Tetragonal BaScAl from first principles

This crystal was derived from BaMgAl (I4/mmm) by replacing Mg by Sc.

How was it computed?
The geometry is from r2SCAN (500 eV cutoff) under symmetry constraints. Values from the hybrid HSE06, PBEsol and the machine-learned potential PET-OMAD-S follow a separate relaxation.

Computing times, on virtual CPUs of a shared AMD EPYC server
Method | k-points | One run
r2SCAN | 8×8×8 | 40 s on 1 CPU
PBEsol | 8×8×8 | 31 s on 1 CPU
r2SCAN+SOC | 8×8×8 | 90 s on 1 CPU
HSE06 | 7×7×7 | 27 s on 6 CPUs
PET-OMAD-S | n/a | under 1 s on 1 CPU
One run is the wall time to compute the 6-atom cell from scratch, at fixed geometry with those k-points, plus any analysis of its bands, orbitals and charges, which differs between methods.

HSE06 tends to make a metal's bands too wide and its moments too large, so a GGA is often nearer to measurement. The density of states is a broadened average over interpolated bands, and can be 20% or more from the value at the Fermi level itself. A review of the runs doubts the density of states, as the average over energy may be far from the value at the Fermi level itself, and can even change the other way.

What does the calculation predict?
Property | r2SCAN | HSE06 | PBEsol | PET-OMAD-S
Formation energy (eV/atom) | −0.198 | −0.207 | −0.134 | −0.115
Volume per atom (Å³) | 32.98 | 33.02 | 31.12 | 31.24
Bulk modulus (GPa) | n/a | 31 | 31 | 31
Density of states at E_F (states/eV per atom) | 0.48 | 0.35 | 0.77 | n/a
Shear modulus (GPa) | n/a | 22 | 18 | 16
Debye temperature from elasticity (K) | n/a | 256 | 234 | 220
Highest phonon at Γ (cm⁻¹) | 249 | 252 | 250 | 247

It has no band gap in r2SCAN, and the states at the Fermi level are mainly Sc d and Al p. It has none in HSE06 either.

What is known of its stability?
At 0 K, r2SCAN finds no imaginary vibration at the zone centre.

Where are the atoms?
The crystal is tetragonal, I4/mmm (No. 139), with a = 5.008 Å, c = 15.779 Å. Its sites are Sc 4c (0, 1/2, 0); Al 4e (0, 0, 0.4050); Ba 4e (0, 0, 0.1787).